Relaxed structures: La4Ir3Zn

A uniaxial stress strained La4Ir3Zn along [100]. Positive strain is tensile. Indices refer to the conventional cell of the ordered crystal (Pmm2). The atoms and the rest of the lattice relaxed, so that the only stress is the imposed one.

La4Ir3Zn (Pmm2), relaxed in r2SCAN (VASP):
{"group": "Pmm2", "cell": {"a": 4.036, "b": 4.465, "c": 10.983}, "sites": [["Ir", "1a", 0, 0, 0.7325], ["Ir", "1b", 0, 0.5, 0.5459], ["Ir", "1c", 0.5, 0, 0.2018], ["La", "1a", 0, 0, 0.9975], ["La", "1b", 0, 0.5, 0.2891], ["La", "1c", 0.5, 0, 0.5012], ["La", "1d", 0.5, 0.5, 0.7641], ["Zn", "1d", 0.5, 0.5, 0.0745]]}

La4Ir3Zn (Pmm2), relaxed in SG4 (VASP):
{"group": "Pmm2", "cell": {"a": 3.969, "b": 4.415, "c": 10.813}, "sites": [["Ir", "1a", 0, 0, 0.7286], ["Ir", "1b", 0, 0.5, 0.5493], ["Ir", "1c", 0.5, 0, 0.2047], ["La", "1a", 0, 0, 0.9965], ["La", "1b", 0, 0.5, 0.2892], ["La", "1c", 0.5, 0, 0.4998], ["La", "1d", 0.5, 0.5, 0.7654], ["Zn", "1d", 0.5, 0.5, 0.0731]]}

La4Ir3Zn (Pmm2), +1.5% uniaxial strain along [100], relaxed in r2SCAN (VASP):
{"group": "Pmm2", "cell": {"a": 4.096, "b": 4.429, "c": 10.949}, "sites": [["Ir", "1a", 0, 0, 0.7323], ["Ir", "1b", 0, 0.5, 0.5466], ["Ir", "1c", 0.5, 0, 0.2028], ["La", "1a", 0, 0, 0.9969], ["La", "1b", 0, 0.5, 0.2891], ["La", "1c", 0.5, 0, 0.4998], ["La", "1d", 0.5, 0.5, 0.7645], ["Zn", "1d", 0.5, 0.5, 0.0747]]}

La4Ir3Zn (Pmm2), +1.5% uniaxial strain along [100], relaxed in PBEsol (VASP):
{"group": "Pmm2", "cell": {"a": 4.037, "b": 4.374, "c": 10.8}, "sites": [["Ir", "1a", 0, 0, 0.7305], ["Ir", "1b", 0, 0.5, 0.5483], ["Ir", "1c", 0.5, 0, 0.2058], ["La", "1a", 0, 0, 0.9967], ["La", "1b", 0, 0.5, 0.2885], ["La", "1c", 0.5, 0, 0.499], ["La", "1d", 0.5, 0.5, 0.7654], ["Zn", "1d", 0.5, 0.5, 0.0725]]}

La4Ir3Zn (Pmm2), +1.5% uniaxial strain along [100], relaxed in SG4 (VASP):
{"group": "Pmm2", "cell": {"a": 4.029, "b": 4.376, "c": 10.788}, "sites": [["Ir", "1a", 0, 0, 0.7285], ["Ir", "1b", 0, 0.5, 0.5498], ["Ir", "1c", 0.5, 0, 0.2056], ["La", "1a", 0, 0, 0.9963], ["La", "1b", 0, 0.5, 0.289], ["La", "1c", 0.5, 0, 0.4987], ["La", "1d", 0.5, 0.5, 0.7657], ["Zn", "1d", 0.5, 0.5, 0.0732]]}

La4Ir3Zn (Pmm2), +3% uniaxial strain along [100], relaxed in r2SCAN (VASP):
{"group": "Pmm2", "cell": {"a": 4.156, "b": 4.396, "c": 10.911}, "sites": [["Ir", "1a", 0, 0, 0.732], ["Ir", "1b", 0, 0.5, 0.5472], ["Ir", "1c", 0.5, 0, 0.2039], ["La", "1a", 0, 0, 0.9963], ["La", "1b", 0, 0.5, 0.2893], ["La", "1c", 0.5, 0, 0.4982], ["La", "1d", 0.5, 0.5, 0.7647], ["Zn", "1d", 0.5, 0.5, 0.0751]]}

La4Ir3Zn (Pmm2), +3% uniaxial strain along [100], relaxed in PBEsol (VASP):
{"group": "Pmm2", "cell": {"a": 4.097, "b": 4.337, "c": 10.769}, "sites": [["Ir", "1a", 0, 0, 0.7304], ["Ir", "1b", 0, 0.5, 0.5488], ["Ir", "1c", 0.5, 0, 0.2067], ["La", "1a", 0, 0, 0.9963], ["La", "1b", 0, 0.5, 0.2884], ["La", "1c", 0.5, 0, 0.4979], ["La", "1d", 0.5, 0.5, 0.7657], ["Zn", "1d", 0.5, 0.5, 0.0726]]}

La4Ir3Zn (Pmm2), +3% uniaxial strain along [100], relaxed in SG4 (VASP):
{"group": "Pmm2", "cell": {"a": 4.089, "b": 4.338, "c": 10.761}, "sites": [["Ir", "1a", 0, 0, 0.7283], ["Ir", "1b", 0, 0.5, 0.5503], ["Ir", "1c", 0.5, 0, 0.2065], ["La", "1a", 0, 0, 0.996], ["La", "1b", 0, 0.5, 0.2889], ["La", "1c", 0.5, 0, 0.4975], ["La", "1d", 0.5, 0.5, 0.766], ["Zn", "1d", 0.5, 0.5, 0.0732]]}

La4Ir3Zn (Pmm2), +4.5% uniaxial strain along [100], relaxed in r2SCAN (VASP):
{"group": "Pmm2", "cell": {"a": 4.217, "b": 4.369, "c": 10.86}, "sites": [["Ir", "1a", 0, 0, 0.7317], ["Ir", "1b", 0, 0.5, 0.5477], ["Ir", "1c", 0.5, 0, 0.2051], ["La", "1a", 0, 0, 0.9957], ["La", "1b", 0, 0.5, 0.2895], ["La", "1c", 0.5, 0, 0.4966], ["La", "1d", 0.5, 0.5, 0.7648], ["Zn", "1d", 0.5, 0.5, 0.0755]]}

La4Ir3Zn (Pmm2), +4.5% uniaxial strain along [100], relaxed in PBEsol (VASP):
{"group": "Pmm2", "cell": {"a": 4.156, "b": 4.302, "c": 10.736}, "sites": [["Ir", "1a", 0, 0, 0.7303], ["Ir", "1b", 0, 0.5, 0.5493], ["Ir", "1c", 0.5, 0, 0.2077], ["La", "1a", 0, 0, 0.9959], ["La", "1b", 0, 0.5, 0.2884], ["La", "1c", 0.5, 0, 0.4967], ["La", "1d", 0.5, 0.5, 0.7658], ["Zn", "1d", 0.5, 0.5, 0.0727]]}

La4Ir3Zn (Pmm2), +4.5% uniaxial strain along [100], relaxed in SG4 (VASP):
{"group": "Pmm2", "cell": {"a": 4.148, "b": 4.303, "c": 10.729}, "sites": [["Ir", "1a", 0, 0, 0.7281], ["Ir", "1b", 0, 0.5, 0.5508], ["Ir", "1c", 0.5, 0, 0.2075], ["La", "1a", 0, 0, 0.9956], ["La", "1b", 0, 0.5, 0.2888], ["La", "1c", 0.5, 0, 0.4964], ["La", "1d", 0.5, 0.5, 0.7662], ["Zn", "1d", 0.5, 0.5, 0.0733]]}

La4Ir3Zn (Pmm2), +4.5% uniaxial strain along [100], other dimensions held, relaxed in r2SCAN (VASP):
{"group": "Pmm2", "cell": {"a": 4.217, "b": 4.465, "c": 10.985}, "sites": [["Ir", "1a", 0, 0, 0.7311], ["Ir", "1b", 0, 0.5, 0.5468], ["Ir", "1c", 0.5, 0, 0.2014], ["La", "1a", 0, 0, 0.997], ["La", "1b", 0, 0.5, 0.2906], ["La", "1c", 0.5, 0, 0.4988], ["La", "1d", 0.5, 0.5, 0.763], ["Zn", "1d", 0.5, 0.5, 0.0779]]}

La4Ir3Zn (Pmm2), +4.5% uniaxial strain along [100], other dimensions held, relaxed in PBEsol (VASP):
{"group": "Pmm2", "cell": {"a": 4.156, "b": 4.413, "c": 10.826}, "sites": [["Ir", "1a", 0, 0, 0.729], ["Ir", "1b", 0, 0.5, 0.5491], ["Ir", "1c", 0.5, 0, 0.2043], ["La", "1a", 0, 0, 0.9972], ["La", "1b", 0, 0.5, 0.2899], ["La", "1c", 0.5, 0, 0.4982], ["La", "1d", 0.5, 0.5, 0.7638], ["Zn", "1d", 0.5, 0.5, 0.0753]]}

La4Ir3Zn (Pmm2), +4.5% uniaxial strain along [100], other dimensions held, relaxed in SG4 (VASP):
{"group": "Pmm2", "cell": {"a": 4.148, "b": 4.415, "c": 10.813}, "sites": [["Ir", "1a", 0, 0, 0.7263], ["Ir", "1b", 0, 0.5, 0.551], ["Ir", "1c", 0.5, 0, 0.2041], ["La", "1a", 0, 0, 0.997], ["La", "1b", 0, 0.5, 0.2904], ["La", "1c", 0.5, 0, 0.4979], ["La", "1d", 0.5, 0.5, 0.7642], ["Zn", "1d", 0.5, 0.5, 0.0758]]}
